Relaxed structures: MnNi3Ga2

In MnNi3Ga2, every Ni atom was replaced by Ru or Pt. Each began in the structure of MnNi3Ga2, and the atoms and the lattice relaxed within its symmetry.

MnNi3Ga2 (P-3m1), spin-polarized, relaxed in LDA (VASP):
{"group": "P-3m1", "cell": {"a": 3.987, "c": 4.933}, "sites": [["Ga", "2d", "1/3", "2/3", 0.6872], ["Mn", "1a", 0, 0, 0], ["Ni", "1b", 0, 0, 0.5], ["Ni", "2d", "1/3", "2/3", 0.1813]]}

MnNi3Ga2 (P-3m1), spin-polarized, relaxed in OFR2 (VASP):
{"group": "P-3m1", "cell": {"a": 4.037, "c": 4.991}, "sites": [["Ga", "2d", "1/3", "2/3", 0.6864], ["Mn", "1a", 0, 0, 0], ["Ni", "1b", 0, 0, 0.5], ["Ni", "2d", "1/3", "2/3", 0.1841]]}

MnNi3Ga2 (P-3m1), spin-polarized, relaxed in HSE12 (our DFT code) (doubtful):
{"group": "P-3m1", "cell": {"a": 4.127, "c": 5.103}, "sites": [["Ga", "2d", "1/3", "2/3", 0.6788], ["Mn", "1a", 0, 0, 0], ["Ni", "1b", 0, 0, 0.5], ["Ni", "2d", "1/3", "2/3", 0.1749]]}

MnRu3Ga2 (P-3m1), spin-polarized, relaxed in PBEsol (our DFT code):
{"group": "P-3m1", "cell": {"a": 4.195, "c": 5.156}, "sites": [["Ga", "2d", "1/3", "2/3", 0.6719], ["Mn", "1a", 0, 0, 0], ["Ru", "1b", 0, 0, 0.5], ["Ru", "2d", "1/3", "2/3", 0.1642]]}

MnRu3Ga2 (P-3m1), spin-polarized, relaxed in LDA (VASP):
{"group": "P-3m1", "cell": {"a": 4.163, "c": 5.119}, "sites": [["Ga", "2d", "1/3", "2/3", 0.672], ["Mn", "1a", 0, 0, 0], ["Ru", "1b", 0, 0, 0.5], ["Ru", "2d", "1/3", "2/3", 0.164]]}

MnRu3Ga2 (P-3m1), spin-polarized, relaxed in r2SCAN+rVV10 (our DFT code):
{"group": "P-3m1", "cell": {"a": 4.213, "c": 5.168}, "sites": [["Ga", "2d", "1/3", "2/3", 0.672], ["Mn", "1a", 0, 0, 0], ["Ru", "1b", 0, 0, 0.5], ["Ru", "2d", "1/3", "2/3", 0.166]]}

MnRu3Ga2 (P-3m1), spin-polarized, relaxed in OFR2 (VASP):
{"group": "P-3m1", "cell": {"a": 4.198, "c": 5.161}, "sites": [["Ga", "2d", "1/3", "2/3", 0.6718], ["Mn", "1a", 0, 0, 0], ["Ru", "1b", 0, 0, 0.5], ["Ru", "2d", "1/3", "2/3", 0.1644]]}

MnPt3Ga2 (P-3m1), spin-polarized, not the ground state, relaxed in PBEsol (our DFT code):
{"group": "P-3m1", "cell": {"a": 4.313, "c": 5.437}, "sites": [["Ga", "2d", "1/3", "2/3", 0.7381], ["Mn", "1a", 0, 0, 0], ["Pt", "1b", 0, 0, 0.5], ["Pt", "2d", "1/3", "2/3", 0.2397]]}

MnPt3Ga2 (P-3m1), spin-polarized, not the ground state, relaxed in LDA (VASP):
{"group": "P-3m1", "cell": {"a": 4.277, "c": 5.392}, "sites": [["Ga", "2d", "1/3", "2/3", 0.7431], ["Mn", "1a", 0, 0, 0], ["Pt", "1b", 0, 0, 0.5], ["Pt", "2d", "1/3", "2/3", 0.2403]]}

MnPt3Ga2 (P-3m1), spin-polarized, not the ground state, relaxed in r2SCAN+rVV10 (our DFT code):
{"group": "P-3m1", "cell": {"a": 4.331, "c": 5.466}, "sites": [["Ga", "2d", "1/3", "2/3", 0.7326], ["Mn", "1a", 0, 0, 0], ["Pt", "1b", 0, 0, 0.5], ["Pt", "2d", "1/3", "2/3", 0.2409]]}

MnPt3Ga2 (P-3m1), spin-polarized, not the ground state, relaxed in OFR2 (VASP):
{"group": "P-3m1", "cell": {"a": 4.315, "c": 5.464}, "sites": [["Ga", "2d", "1/3", "2/3", 0.7363], ["Mn", "1a", 0, 0, 0], ["Pt", "1b", 0, 0, 0.5], ["Pt", "2d", "1/3", "2/3", 0.2405]]}

MnPt3Ga2 (P-3m1), spin-polarized, not the ground state, relaxed in HSE12 (our DFT code):
{"group": "P-3m1", "cell": {"a": 4.354, "c": 5.526}, "sites": [["Ga", "2d", "1/3", "2/3", 0.722], ["Mn", "1a", 0, 0, 0], ["Pt", "1b", 0, 0, 0.5], ["Pt", "2d", "1/3", "2/3", 0.2434]]}

MnPt3Ga2 (P-3m1), spin-polarized, not the ground state, relaxed in HSE06 (our DFT code):
{"group": "P-3m1", "cell": {"a": 4.356, "c": 5.523}, "sites": [["Ga", "2d", "1/3", "2/3", 0.7241], ["Mn", "1a", 0, 0, 0], ["Pt", "1b", 0, 0, 0.5], ["Pt", "2d", "1/3", "2/3", 0.2427]]}

MnRu3Ga2 (P-3m1), held on the lattice of MnNi3Ga2, spin-polarized, relaxed in r2SCAN (our DFT code):
{"group": "P-3m1", "cell": {"a": 4.069, "c": 5.029}, "sites": [["Ga", "2d", "1/3", "2/3", 0.6698], ["Mn", "1a", 0, 0, 0], ["Ru", "1b", 0, 0, 0.5], ["Ru", "2d", "1/3", "2/3", 0.1647]]}

MnRu3Ga2 (P-3m1), held on the lattice of MnNi3Ga2, spin-polarized, relaxed in PBEsol (our DFT code):
{"group": "P-3m1", "cell": {"a": 4.037, "c": 4.989}, "sites": [["Ga", "2d", "1/3", "2/3", 0.6699], ["Mn", "1a", 0, 0, 0], ["Ru", "1b", 0, 0, 0.5], ["Ru", "2d", "1/3", "2/3", 0.164]]}

MnRu3Ga2 (P-3m1), held on the lattice of MnNi3Ga2, spin-polarized, relaxed in LDA (VASP):
{"group": "P-3m1", "cell": {"a": 3.987, "c": 4.933}, "sites": [["Ga", "2d", "1/3", "2/3", 0.6697], ["Mn", "1a", 0, 0, 0], ["Ru", "1b", 0, 0, 0.5], ["Ru", "2d", "1/3", "2/3", 0.1637]]}

MnRu3Ga2 (P-3m1), held on the lattice of MnNi3Ga2, spin-polarized, relaxed in r2SCAN+rVV10 (our DFT code):
{"group": "P-3m1", "cell": {"a": 4.054, "c": 5.009}, "sites": [["Ga", "2d", "1/3", "2/3", 0.6696], ["Mn", "1a", 0, 0, 0], ["Ru", "1b", 0, 0, 0.5], ["Ru", "2d", "1/3", "2/3", 0.1646]]}

MnRu3Ga2 (P-3m1), held on the lattice of MnNi3Ga2, spin-polarized, relaxed in OFR2 (VASP):
{"group": "P-3m1", "cell": {"a": 4.037, "c": 4.991}, "sites": [["Ga", "2d", "1/3", "2/3", 0.6695], ["Mn", "1a", 0, 0, 0], ["Ru", "1b", 0, 0, 0.5], ["Ru", "2d", "1/3", "2/3", 0.1639]]}

MnRu3Ga2 (P-3m1), held on the lattice of MnNi3Ga2, spin-polarized, relaxed in HSE06 (our DFT code):
{"group": "P-3m1", "cell": {"a": 4.116, "c": 5.065}, "sites": [["Ga", "2d", "1/3", "2/3", 0.6704], ["Mn", "1a", 0, 0, 0], ["Ru", "1b", 0, 0, 0.5], ["Ru", "2d", "1/3", "2/3", 0.1663]]}
